Crystal record: La2AuAgAl6 (P4mm)

The starting structure is that of La2AuCuAl6 (P4mm), with Cu replaced by Ag.

The geometry is from PBEsol (GPAW, 550 eV cutoff) under symmetry constraints. Values from the machine-learned potential PET-OMAD-S follow a separate relaxation.

Computing times, on virtual CPUs of a shared server
Method | k-points | One run
PBEsol (GPAW) | 7×7×3 | 11 min on 2 CPUs
PET-OMAD-S | n/a | under 1 s on 1 CPU
One run is the wall time to compute the 10-atom cell from scratch, at fixed geometry with those k-points, plus any analysis of its bands, orbitals and charges, which differs between methods.

The density of states is a broadened average over interpolated bands, and can be 20% or more from the value at the Fermi level itself. The k-mesh alone can make changes of about 3% in the density of states, so its trend here is hardly resolved.

Method | Formation energy (eV/atom) | Volume per atom (Å³) | Bulk modulus (GPa) | Density of states at E_F (states/eV per atom)
PBEsol | −0.562 | 20.60 | n/a | 0.25
PET-OMAD-S | −0.503 | 20.40 | 79 | n/a

It has no band gap in PBEsol.

At 0 K, PET-OMAD-S finds no imaginary vibration in a supercell of 40 atoms.

Tetragonal, P4mm (No. 99), with a = 4.338 Å, c = 10.943 Å
Al 2c (0, 1/2, 0.7466), 2c (0, 1/2, 0.2491), 1a (0, 0, 0.5995), 1b (1/2, 1/2, 0.1018)
Ag 1b (1/2, 1/2, 0.8725)
La 1a (0, 0, 0.0099), 1b (1/2, 1/2, 0.5070)
Au 1a (0, 0, 0.3719)